Relaxed structures: KZnAs

In KZnAs, every Zn atom was replaced by Cu, Sn or Hg. Each began in the structure of KZnAs, and the atoms and the lattice relaxed within its symmetry.

KSnAs (P63/mmc), held on the lattice of KZnAs, relaxed in PBEsol (VASP):
{"group": "P6_3/mmc", "cell": {"a": 4.198, "c": 10.18}, "sites": [["As", "2c", "1/3", "2/3", 0.25], ["K", "2a", 0, 0, 0], ["Sn", "2d", "1/3", "2/3", 0.75]]}
